Relaxed structures: TaSiC2

Biaxial strain was applied to TaSiC2 in the (0001) plane. Positive strain is tensile. Indices refer to the conventional cell of the ordered crystal (P3m1). The atoms and the rest of the lattice relaxed, so that the only stress is the imposed one.

TaSiC2 (P3m1), +1.5% biaxial strain in the (0001) plane, relaxed in PBE (GPAW):
{"group": "P3m1", "cell": {"a": 3.269, "c": 5.506}, "sites": [["C", "1b", "1/3", "2/3", 0.6501], ["C", "1c", "2/3", "1/3", 0.1009], ["Si", "1b", "1/3", "2/3", 0.0032], ["Ta", "1c", "2/3", "1/3", 0.4958]]}

TaSiC2 (P3m1), +3% biaxial strain in the (0001) plane, relaxed in PBE (GPAW):
{"group": "P3m1", "cell": {"a": 3.317, "c": 5.455}, "sites": [["C", "1b", "1/3", "2/3", 0.6474], ["C", "1c", "2/3", "1/3", 0.1011], ["Si", "1b", "1/3", "2/3", 0.0029], ["Ta", "1c", "2/3", "1/3", 0.4986]]}

TaSiC2 (P3m1), +4.5% biaxial strain in the (0001) plane, relaxed in PBE (GPAW):
{"group": "P3m1", "cell": {"a": 3.365, "c": 5.401}, "sites": [["C", "1b", "1/3", "2/3", 0.6446], ["C", "1c", "2/3", "1/3", 0.1013], ["Si", "1b", "1/3", "2/3", 0.0025], ["Ta", "1c", "2/3", "1/3", 0.5015]]}

TaSiC2 (P3m1), +4.5% biaxial strain in the (0001) plane, other dimensions held, relaxed in PBE (GPAW):
{"group": "P3m1", "cell": {"a": 3.365, "c": 5.556}, "sites": [["C", "1b", "1/3", "2/3", 0.6456], ["C", "1c", "2/3", "1/3", 0.1039], ["Si", "1b", "1/3", "2/3", 0.0015], ["Ta", "1c", "2/3", "1/3", 0.4991]]}
